Relaxed structures: In3GaSe4

Biaxial strain was applied to In3GaSe4 in the (0001) plane. Positive strain is tensile. The atoms and the rest of the lattice relaxed, so that the only stress is the imposed one.

In3GaSe4 (P3m1), -2% biaxial strain in the (0001) plane, relaxed in PBE+D3(BJ) (GPAW):
{"group": "P3m1", "cell": {"a": 3.875, "c": 16.747}, "sites": [["Ga", "1a", 0, 0, 0.6675], ["In", "1a", 0, 0, 0.8236], ["In", "1c", "2/3", "1/3", 0.1682], ["In", "1c", "2/3", "1/3", 0.3339], ["Se", "1a", 0, 0, 0.0865], ["Se", "1a", 0, 0, 0.4158], ["Se", "1c", "2/3", "1/3", 0.5991], ["Se", "1c", "2/3", "1/3", 0.9054]]}

In3GaSe4 (P3m1), -1% biaxial strain in the (0001) plane, relaxed in PBE+D3(BJ) (GPAW):
{"group": "P3m1", "cell": {"a": 3.915, "c": 16.652}, "sites": [["Ga", "1a", 0, 0, 0.667], ["In", "1a", 0, 0, 0.8242], ["In", "1c", "2/3", "1/3", 0.1677], ["In", "1c", "2/3", "1/3", 0.3344], ["Se", "1a", 0, 0, 0.0868], ["Se", "1a", 0, 0, 0.4155], ["Se", "1c", "2/3", "1/3", 0.5993], ["Se", "1c", "2/3", "1/3", 0.905]]}

In3GaSe4 (P3m1), +1% biaxial strain in the (0001) plane, relaxed in PBE+D3(BJ) (GPAW):
{"group": "P3m1", "cell": {"a": 3.994, "c": 16.449}, "sites": [["Ga", "1a", 0, 0, 0.666], ["In", "1a", 0, 0, 0.8253], ["In", "1c", "2/3", "1/3", 0.1665], ["In", "1c", "2/3", "1/3", 0.3357], ["Se", "1a", 0, 0, 0.0873], ["Se", "1a", 0, 0, 0.415], ["Se", "1c", "2/3", "1/3", 0.5998], ["Se", "1c", "2/3", "1/3", 0.9044]]}

In3GaSe4 (P3m1), +2% biaxial strain in the (0001) plane, relaxed in PBE+D3(BJ) (GPAW):
{"group": "P3m1", "cell": {"a": 4.033, "c": 16.334}, "sites": [["Ga", "1a", 0, 0, 0.6654], ["In", "1a", 0, 0, 0.826], ["In", "1c", "2/3", "1/3", 0.1659], ["In", "1c", "2/3", "1/3", 0.3364], ["Se", "1a", 0, 0, 0.0875], ["Se", "1a", 0, 0, 0.4148], ["Se", "1c", "2/3", "1/3", 0.6], ["Se", "1c", "2/3", "1/3", 0.9041]]}

In3GaSe4 (P3m1), +2% biaxial strain in the (0001) plane, other dimensions held, relaxed in PBE+D3(BJ) (GPAW):
{"group": "P3m1", "cell": {"a": 4.033, "c": 16.553}, "sites": [["Ga", "1a", 0, 0, 0.6664], ["In", "1a", 0, 0, 0.8252], ["In", "1c", "2/3", "1/3", 0.1667], ["In", "1c", "2/3", "1/3", 0.3354], ["Se", "1a", 0, 0, 0.0891], ["Se", "1a", 0, 0, 0.4131], ["Se", "1c", "2/3", "1/3", 0.6015], ["Se", "1c", "2/3", "1/3", 0.9026]]}
